Relaxed structures: In3Ga2AsSb4

In In3Ga2AsSb4, every Sb atom was replaced by P or Bi. Each began in the structure of In3Ga2AsSb4, and the atoms and the lattice relaxed within its symmetry.

In3Ga2AsSb4 (R3m), relaxed in r2SCAN:
{"group": "R3m", "cell": {"a": 4.456, "c": 54.628}, "sites": [["As", "3a", 0, 0, 0.4487], ["Ga", "3a", 0, 0, 0.1978], ["Ga", "3a", 0, 0, 0.4036], ["In", "3a", 0, 0, 0.0031], ["In", "3a", 0, 0, 0.5989], ["In", "3a", 0, 0, 0.7971], ["Sb", "3a", 0, 0, 0.0549], ["Sb", "3a", 0, 0, 0.2464], ["Sb", "3a", 0, 0, 0.6505], ["Sb", "3a", 0, 0, 0.8492]]}

In3Ga2AsSb4 (R3m), relaxed in PBEsol:
{"group": "R3m", "cell": {"a": 4.441, "c": 54.265}, "sites": [["As", "3a", 0, 0, 0.4489], ["Ga", "3a", 0, 0, 0.1974], ["Ga", "3a", 0, 0, 0.4036], ["In", "3a", 0, 0, 0.0034], ["In", "3a", 0, 0, 0.5989], ["In", "3a", 0, 0, 0.7968], ["Sb", "3a", 0, 0, 0.0552], ["Sb", "3a", 0, 0, 0.2462], ["Sb", "3a", 0, 0, 0.6506], ["Sb", "3a", 0, 0, 0.8491]]}

In3Ga2AsSb4 (R3m), relaxed in r2SCAN+rVV10:
{"group": "R3m", "cell": {"a": 4.433, "c": 54.376}, "sites": [["As", "3a", 0, 0, 0.4487], ["Ga", "3a", 0, 0, 0.1977], ["Ga", "3a", 0, 0, 0.4036], ["In", "3a", 0, 0, 0.0032], ["In", "3a", 0, 0, 0.5989], ["In", "3a", 0, 0, 0.7971], ["Sb", "3a", 0, 0, 0.0549], ["Sb", "3a", 0, 0, 0.2463], ["Sb", "3a", 0, 0, 0.6505], ["Sb", "3a", 0, 0, 0.8491]]}

In3Ga2AsP4 (R3m), relaxed in r2SCAN:
{"group": "R3m", "cell": {"a": 4.074, "c": 50.196}, "sites": [["As", "3a", 0, 0, 0.448], ["Ga", "3a", 0, 0, 0.2002], ["Ga", "3a", 0, 0, 0.3994], ["In", "3a", 0, 0, 0.0009], ["In", "3a", 0, 0, 0.5986], ["In", "3a", 0, 0, 0.8018], ["P", "3a", 0, 0, 0.0519], ["P", "3a", 0, 0, 0.2472], ["P", "3a", 0, 0, 0.6493], ["P", "3a", 0, 0, 0.8527]]}

In3Ga2AsP4 (R3m), relaxed in PBEsol:
{"group": "R3m", "cell": {"a": 4.059, "c": 49.992}, "sites": [["As", "3a", 0, 0, 0.552], ["Ga", "3a", 0, 0, 0.6008], ["Ga", "3a", 0, 0, 0.7998], ["In", "3a", 0, 0, 0.1981], ["In", "3a", 0, 0, 0.4014], ["In", "3a", 0, 0, 0.9991], ["P", "3a", 0, 0, 0.1473], ["P", "3a", 0, 0, 0.3507], ["P", "3a", 0, 0, 0.7528], ["P", "3a", 0, 0, 0.9481]]}

In3Ga2AsBi4 (R3m), relaxed in PBEsol:
{"group": "R3m", "cell": {"a": 4.559, "c": 55.67}, "sites": [["As", "3a", 0, 0, 0.4491], ["Bi", "3a", 0, 0, 0.0561], ["Bi", "3a", 0, 0, 0.2458], ["Bi", "3a", 0, 0, 0.6508], ["Bi", "3a", 0, 0, 0.8483], ["Ga", "3a", 0, 0, 0.1964], ["Ga", "3a", 0, 0, 0.4048], ["In", "3a", 0, 0, 0.0042], ["In", "3a", 0, 0, 0.5989], ["In", "3a", 0, 0, 0.7957]]}

In3Ga2AsBi4 (R3m), relaxed in r2SCAN+rVV10:
{"group": "R3m", "cell": {"a": 4.549, "c": 55.691}, "sites": [["As", "3a", 0, 0, 0.4491], ["Bi", "3a", 0, 0, 0.056], ["Bi", "3a", 0, 0, 0.2457], ["Bi", "3a", 0, 0, 0.6507], ["Bi", "3a", 0, 0, 0.8481], ["Ga", "3a", 0, 0, 0.1966], ["Ga", "3a", 0, 0, 0.4049], ["In", "3a", 0, 0, 0.0042], ["In", "3a", 0, 0, 0.599], ["In", "3a", 0, 0, 0.7957]]}

In3Ga2AsBi4 (R3m), held on the lattice of In3Ga2AsSb4, relaxed in r2SCAN:
{"group": "R3m", "cell": {"a": 4.456, "c": 54.63}, "sites": [["As", "3a", 0, 0, 0.4493], ["Bi", "3a", 0, 0, 0.0562], ["Bi", "3a", 0, 0, 0.2454], ["Bi", "3a", 0, 0, 0.6507], ["Bi", "3a", 0, 0, 0.848], ["Ga", "3a", 0, 0, 0.1964], ["Ga", "3a", 0, 0, 0.4049], ["In", "3a", 0, 0, 0.0044], ["In", "3a", 0, 0, 0.599], ["In", "3a", 0, 0, 0.7956]]}

In3Ga2AsBi4 (R3m), held on the lattice of In3Ga2AsSb4, relaxed in PBEsol:
{"group": "R3m", "cell": {"a": 4.441, "c": 54.265}, "sites": [["As", "3a", 0, 0, 0.4494], ["Bi", "3a", 0, 0, 0.0563], ["Bi", "3a", 0, 0, 0.2454], ["Bi", "3a", 0, 0, 0.6507], ["Bi", "3a", 0, 0, 0.8481], ["Ga", "3a", 0, 0, 0.1962], ["Ga", "3a", 0, 0, 0.4048], ["In", "3a", 0, 0, 0.0045], ["In", "3a", 0, 0, 0.599], ["In", "3a", 0, 0, 0.7956]]}
